Computed properties of CHf3O8 (R3m)

This crystal was modelled from GeSi3O8 (R3m; itself made from SiO2 by substitution) by replacing Ge by C, then replacing Si by Ti, then replacing Ti by Hf.

The DFT code relaxed the cell in PBEsol, with the DFT code's soft PAW datasets, plane waves to 420 eV, Gaussian smearing of 0.02 eV. That geometry also served for the hybrid HSEsol. A copy was also relaxed with the machine-learned potential MACE-MPA-0.

Computing times, on virtual CPUs of a shared Intel Xeon (Granite Rapids) server
Method | k-points | One run
PBEsol | 6×6×6 | 3.1 min on 1 CPU
r2SCAN+D3(BJ)-ATM | 6×6×6 | 2.3 min on 1 CPU
HSEsol | 3×3×3 | 3.1 min on 2 CPUs
MACE-MPA-0 | n/a | under 1 s on 1 CPU
One run is the wall time to compute the 12-atom cell from scratch, at fixed geometry with those k-points, plus any analysis of its bands, orbitals and charges, which differs between methods.

A machine-learned potential finds that this structure, once disturbed, distorts and gains at least 61 meV per atom. The formation energy's elemental references include diamond-cubic C.

The crystal is trigonal, R3m (No. 160, hexagonal axes), with a = 5.676 Å, c = 29.877 Å. Its sites are O 3a (0, 0, 0.6770), 9b (0.3330, 0.1665, 0.1079), 3a (0, 0, 0.2050), 9b (0.1362, 0.2723, 0.2659); Hf 3a (0, 0, 0.1396), 3a (0, 0, 0.7430), 3a (0, 0, 0.6131); C 3a (0, 0, 0.2510). Hf has 4 O at 1.89 to 1.98 Å; C has 4 O at 1.37 to 1.41 Å.

Method | Band gap (eV) | Formation energy (eV/atom) | Volume per atom (Å³) | Harmonic-mean electron mass (m_e)
PBEsol | 3.60 | −2.572 | 23.15 | 0.849
HSEsol | 5.09 | n/a | n/a | n/a
MACE-MPA-0 | n/a | −2.671 | 23.69 | n/a

In PBEsol the gap is direct; the valence edge is mainly O p.

At 0 K, MACE-MPA-0 finds it unstable, with imaginary vibration at the zone centre (down to 180i cm⁻¹).